Relaxed structures: Mg2As2O7

In Mg2As2O7, every Mg atom was replaced by Ca, Cu, Zn or Cd. Each began in the structure of Mg2As2O7, and the atoms and the lattice relaxed within its symmetry.

Ca2As2O7 (C2/m), relaxed in PBEsol:
{"group": "C2/m", "cell": {"a": 7.039, "b": 9.309, "c": 4.911, "beta": 101.56}, "sites": [["As", "4i", 0.228, 0, 0.9081], ["Ca", "4h", 0, 0.3066, 0.5], ["O", "2a", 0, 0, 0], ["O", "4i", 0.1155, 0.5, 0.7852], ["O", "8j", 0.2349, 0.1507, 0.7218]]}

Cu2As2O7 (C2/m), spin-polarized, not the ground state, unstable to distortion according to a learned potential, relaxed in PBEsol:
{"group": "C2/m", "cell": {"a": 7.281, "b": 8.229, "c": 4.917, "beta": 111.93}, "sites": [["As", "4i", 0.2053, 0, 0.9038], ["Cu", "4h", 0, 0.3142, 0.5], ["O", "2a", 0, 0, 0], ["O", "4i", 0.0975, 0.5, 0.7667], ["O", "8j", 0.2069, 0.1695, 0.7147]]}

Zn2As2O7 (C2/m), unstable to distortion according to a learned potential, relaxed in PBEsol:
{"group": "C2/m", "cell": {"a": 6.567, "b": 8.497, "c": 4.8, "beta": 103.56}, "sites": [["As", "4i", 0.2361, 0, 0.9016], ["O", "2a", 0, 0, 0], ["O", "4i", 0.0913, 0.5, 0.7731], ["O", "8j", 0.2345, 0.1673, 0.7112], ["Zn", "4h", 0, 0.3066, 0.5]]}

Cd2As2O7 (C2/m), relaxed in PBEsol:
{"group": "C2/m", "cell": {"a": 6.97, "b": 9.06, "c": 4.882, "beta": 101.72}, "sites": [["As", "4i", 0.2292, 0, 0.909], ["Cd", "4h", 0, 0.3036, 0.5], ["O", "2a", 0, 0, 0], ["O", "4i", 0.1109, 0.5, 0.7822], ["O", "8j", 0.2367, 0.1561, 0.7227]]}

Cd2As2O7 (C2/m), held on the lattice of Mg2As2O7, relaxed in PBEsol:
{"group": "C2/m", "cell": {"a": 6.517, "b": 8.582, "c": 4.782, "beta": 102.82}, "sites": [["As", "4i", 0.2431, 0, 0.9184], ["Cd", "4h", 0, 0.2912, 0.5], ["O", "2a", 0, 0, 0], ["O", "4i", 0.0963, 0.5, 0.7623], ["O", "8j", 0.2474, 0.3327, 0.2529]]}
